Relaxed structures: Nb4InGaB2

In Nb4InGaB2, one Ga atom in 4 was replaced by Zn, Ge or Hg. All runs used one cell of 32 atoms, in which the atoms and the lattice relaxed.

Nb4InGaB2 (P-6m2), relaxed in r2SCAN+SOC:
{"group": "P-6m2", "cell": {"a": 3.221, "c": 14.1}, "sites": [["B", "2i", "2/3", "1/3", 0.2591], ["Ga", "1d", "1/3", "2/3", 0.5], ["In", "1a", 0, 0, 0], ["Nb", "2g", 0, 0, 0.3479], ["Nb", "2h", "1/3", "2/3", 0.171]]}

Nb4InGaB2 (P-6m2), relaxed in HSE06:
{"group": "P-6m2", "cell": {"a": 3.202, "c": 14.116}, "sites": [["B", "2i", "2/3", "1/3", 0.2585], ["Ga", "1d", "1/3", "2/3", 0.5], ["In", "1a", 0, 0, 0], ["Nb", "2g", 0, 0, 0.3468], ["Nb", "2h", "1/3", "2/3", 0.171]]}

Nb4InGaB2 (P-6m2), relaxed in HISS:
{"group": "P-6m2", "cell": {"a": 3.191, "c": 14.079}, "sites": [["B", "2i", "2/3", "1/3", 0.2587], ["Ga", "1d", "1/3", "2/3", 0.5], ["In", "1a", 0, 0, 0], ["Nb", "2g", 0, 0, 0.347], ["Nb", "2h", "1/3", "2/3", 0.171]]}

Zn substituting for Ga in Nb4InGaB2 (P-6m2), 1 in 4, relaxed in r2SCAN:
{"group": "P-6m2", "cell": {"a": 6.453, "c": 14.049}, "sites": [["B", "2i", "2/3", "1/3", 0.2599], ["B", "6n", 0.1671, 0.3342, 0.2597], ["Ga", "3k", 0.5036, 0.0072, 0.5], ["In", "1c", "1/3", "2/3", 0], ["In", "3j", 0.3331, 0.1666, 0], ["Nb", "2g", 0, 0, 0.1716], ["Nb", "2h", "1/3", "2/3", 0.3495], ["Nb", "6n", 0, 0.5, 0.1714], ["Nb", "6n", 0.3324, 0.1662, 0.3482], ["Zn", "1b", 0, 0, 0.5]]}

Zn substituting for Ga in Nb4InGaB2 (P-6m2), 1 in 4, relaxed in PBEsol:
{"group": "P-6m2", "cell": {"a": 6.407, "c": 13.952}, "sites": [["B", "2i", "2/3", "1/3", 0.2597], ["B", "6n", 0.167, 0.3341, 0.2595], ["Ga", "3k", 0.503, 0.0059, 0.5], ["In", "1c", "1/3", "2/3", 0], ["In", "3j", 0.3331, 0.1665, 0], ["Nb", "2g", 0, 0, 0.1711], ["Nb", "2h", "1/3", "2/3", 0.3494], ["Nb", "6n", 0.0001, 0.5, 0.1709], ["Nb", "6n", 0.3326, 0.1663, 0.3484], ["Zn", "1b", 0, 0, 0.5]]}

Zn substituting for Ga in Nb4InGaB2 (P-6m2), 1 in 4, relaxed in r2SCAN+SOC:
{"group": "P-6m2", "cell": {"a": 6.453, "c": 14.051}, "sites": [["B", "2i", "2/3", "1/3", 0.2599], ["B", "6n", 0.1671, 0.3342, 0.2596], ["Ga", "3k", 0.5036, 0.0072, 0.5], ["In", "1c", "1/3", "2/3", 0], ["In", "3j", 0.3331, 0.1665, 0], ["Nb", "2g", 0, 0, 0.1716], ["Nb", "2h", "1/3", "2/3", 0.3495], ["Nb", "6n", 0.0001, 0.5, 0.1714], ["Nb", "6n", 0.3324, 0.1662, 0.3482], ["Zn", "1b", 0, 0, 0.5]]}

Zn substituting for Ga in Nb4InGaB2 (P-6m2), 1 in 4, relaxed in HSE06:
{"group": "P-6m2", "cell": {"a": 6.417, "c": 14.07}, "sites": [["B", "2i", "2/3", "1/3", 0.2592], ["B", "6n", 0.167, 0.3341, 0.2589], ["Ga", "3k", 0.503, 0.006, 0.5], ["In", "1c", "1/3", "2/3", 0], ["In", "3j", 0.333, 0.1665, 0], ["Nb", "2g", 0, 0, 0.1714], ["Nb", "2h", "1/3", "2/3", 0.3481], ["Nb", "6n", 0.0001, 0.5, 0.1712], ["Nb", "6n", 0.3325, 0.1663, 0.3469], ["Zn", "1b", 0, 0, 0.5]]}

Zn substituting for Ga in Nb4InGaB2 (P-6m2), 1 in 4, relaxed in HISS:
{"group": "P-6m2", "cell": {"a": 6.392, "c": 14.055}, "sites": [["B", "2i", "2/3", "1/3", 0.2591], ["B", "6n", 0.1671, 0.3342, 0.2587], ["Ga", "3k", 0.5031, 0.0062, 0.5], ["In", "1c", "1/3", "2/3", 0], ["In", "3j", 0.3331, 0.1666, 0], ["Nb", "2g", 0, 0, 0.1712], ["Nb", "2h", "1/3", "2/3", 0.3478], ["Nb", "6n", 0, 0.5, 0.171], ["Nb", "6n", 0.3324, 0.1662, 0.3466], ["Zn", "1b", 0, 0, 0.5]]}

Ge substituting for Ga in Nb4InGaB2 (P-6m2), 1 in 4, relaxed in r2SCAN:
{"group": "P-6m2", "cell": {"a": 6.445, "c": 14.049}, "sites": [["B", "2i", "2/3", "1/3", 0.2602], ["B", "6n", 0.1661, 0.3323, 0.2595], ["Ga", "3k", 0.0079, 0.5039, 0.5], ["Ge", "1b", 0, 0, 0.5], ["In", "1c", "1/3", "2/3", 0], ["In", "3j", 0.3337, 0.1668, 0], ["Nb", "2g", 0, 0, 0.1713], ["Nb", "2h", "1/3", "2/3", 0.3476], ["Nb", "6n", 0.3329, 0.1665, 0.3497], ["Nb", "6n", 0.5003, 0.0007, 0.1714]]}

Ge substituting for Ga in Nb4InGaB2 (P-6m2), 1 in 4, relaxed in PBEsol:
{"group": "P-6m2", "cell": {"a": 6.395, "c": 13.972}, "sites": [["B", "2i", "2/3", "1/3", 0.2598], ["B", "6n", 0.1662, 0.3324, 0.2592], ["Ga", "3k", 0.0068, 0.5034, 0.5], ["Ge", "1b", 0, 0, 0.5], ["In", "1c", "1/3", "2/3", 0], ["In", "3j", 0.3337, 0.1668, 0], ["Nb", "2g", 0, 0, 0.1707], ["Nb", "2h", "1/3", "2/3", 0.3476], ["Nb", "6n", 0.3329, 0.1664, 0.3495], ["Nb", "6n", 0.5003, 0.0006, 0.1708]]}

Ge substituting for Ga in Nb4InGaB2 (P-6m2), 1 in 4, relaxed in r2SCAN+SOC:
{"group": "P-6m2", "cell": {"a": 6.445, "c": 14.045}, "sites": [["B", "2i", "2/3", "1/3", 0.2602], ["B", "6n", 0.1661, 0.3323, 0.2595], ["Ga", "3k", 0.008, 0.504, 0.5], ["Ge", "1b", 0, 0, 0.5], ["In", "1c", "1/3", "2/3", 0], ["In", "3j", 0.3337, 0.1669, 0], ["Nb", "2g", 0, 0, 0.1713], ["Nb", "2h", "1/3", "2/3", 0.3476], ["Nb", "6n", 0.3329, 0.1665, 0.3497], ["Nb", "6n", 0.5003, 0.0006, 0.1714]]}

Ge substituting for Ga in Nb4InGaB2 (P-6m2), 1 in 4, relaxed in HSE06:
{"group": "P-6m2", "cell": {"a": 6.406, "c": 14.06}, "sites": [["B", "2i", "2/3", "1/3", 0.2597], ["B", "6n", 0.1662, 0.3324, 0.2591], ["Ga", "3k", 0.007, 0.5035, 0.5], ["Ge", "1b", 0, 0, 0.5], ["In", "1c", "1/3", "2/3", 0], ["In", "3j", 0.3336, 0.1668, 0], ["Nb", "2g", 0, 0, 0.1714], ["Nb", "2h", "1/3", "2/3", 0.3468], ["Nb", "6n", 0.3328, 0.1664, 0.3487], ["Nb", "6n", 0.5003, 0.0007, 0.1715]]}

Ge substituting for Ga in Nb4InGaB2 (P-6m2), 1 in 4, relaxed in HISS:
{"group": "P-6m2", "cell": {"a": 6.388, "c": 14.011}, "sites": [["B", "2i", "2/3", "1/3", 0.2598], ["B", "6n", 0.1662, 0.3323, 0.2592], ["Ga", "3k", 0.0076, 0.5038, 0.5], ["Ge", "1b", 0, 0, 0.5], ["In", "1c", "1/3", "2/3", 0], ["In", "3j", 0.3336, 0.1668, 0], ["Nb", "2g", 0, 0, 0.1714], ["Nb", "2h", "1/3", "2/3", 0.347], ["Nb", "6n", 0.3328, 0.1664, 0.349], ["Nb", "6n", 0.5004, 0.0007, 0.1715]]}

Hg substituting for Ga in Nb4InGaB2 (P-6m2), 1 in 4, relaxed in r2SCAN:
{"group": "P-6m2", "cell": {"a": 6.456, "c": 14.202}, "sites": [["B", "2i", "2/3", "1/3", 0.2559], ["B", "6n", 0.1674, 0.3348, 0.2575], ["Ga", "3k", 0.5048, 0.0096, 0.5], ["Hg", "1b", 0, 0, 0.5], ["In", "1c", "1/3", "2/3", 0], ["In", "3j", 0.3328, 0.1664, 0], ["Nb", "2g", 0, 0, 0.1701], ["Nb", "2h", "1/3", "2/3", 0.3472], ["Nb", "6n", 0.0011, 0.5006, 0.1695], ["Nb", "6n", 0.3357, 0.1679, 0.3438]]}

Hg substituting for Ga in Nb4InGaB2 (P-6m2), 1 in 4, relaxed in PBEsol:
{"group": "P-6m2", "cell": {"a": 6.407, "c": 14.107}, "sites": [["B", "2i", "2/3", "1/3", 0.2557], ["B", "6n", 0.1673, 0.3346, 0.2572], ["Ga", "3k", 0.5032, 0.0064, 0.5], ["Hg", "1b", 0, 0, 0.5], ["In", "1c", "1/3", "2/3", 0], ["In", "3j", 0.3326, 0.1663, 0], ["Nb", "2g", 0, 0, 0.1696], ["Nb", "2h", "1/3", "2/3", 0.3467], ["Nb", "6n", 0.001, 0.5005, 0.1689], ["Nb", "6n", 0.3358, 0.1679, 0.3439]]}

Hg substituting for Ga in Nb4InGaB2 (P-6m2), 1 in 4, relaxed in r2SCAN+SOC:
{"group": "P-6m2", "cell": {"a": 6.456, "c": 14.189}, "sites": [["B", "2i", "2/3", "1/3", 0.2561], ["B", "6n", 0.1674, 0.3347, 0.2576], ["Ga", "3k", 0.5044, 0.0088, 0.5], ["Hg", "1b", 0, 0, 0.5], ["In", "1c", "1/3", "2/3", 0], ["In", "3j", 0.3327, 0.1664, 0], ["Nb", "2g", 0, 0, 0.1702], ["Nb", "2h", "1/3", "2/3", 0.3471], ["Nb", "6n", 0.001, 0.5005, 0.1696], ["Nb", "6n", 0.3355, 0.1677, 0.344]]}

Hg substituting for Ga in Nb4InGaB2 (P-6m2), 1 in 4, relaxed in HSE06:
{"group": "P-6m2", "cell": {"a": 6.414, "c": 14.229}, "sites": [["B", "2i", "2/3", "1/3", 0.2557], ["B", "6n", 0.1673, 0.3345, 0.2567], ["Ga", "3k", 0.5031, 0.0062, 0.5], ["Hg", "1b", 0, 0, 0.5], ["In", "1c", "1/3", "2/3", 0], ["In", "3j", 0.3327, 0.1664, 0], ["Nb", "2g", 0, 0, 0.1699], ["Nb", "2h", "1/3", "2/3", 0.3453], ["Nb", "6n", 0.0008, 0.5004, 0.1693], ["Nb", "6n", 0.3353, 0.1676, 0.3428]]}

Hg substituting for Ga in Nb4InGaB2 (P-6m2), 1 in 4, relaxed in HISS:
{"group": "P-6m2", "cell": {"a": 6.392, "c": 14.194}, "sites": [["B", "2i", "2/3", "1/3", 0.2557], ["B", "6n", 0.1673, 0.3346, 0.2567], ["Ga", "3k", 0.5034, 0.0069, 0.5], ["Hg", "1b", 0, 0, 0.5], ["In", "1c", "1/3", "2/3", 0], ["In", "3j", 0.3328, 0.1664, 0], ["Nb", "2g", 0, 0, 0.1698], ["Nb", "2h", "1/3", "2/3", 0.3454], ["Nb", "6n", 0.0008, 0.5004, 0.1693], ["Nb", "6n", 0.3353, 0.1676, 0.3428]]}
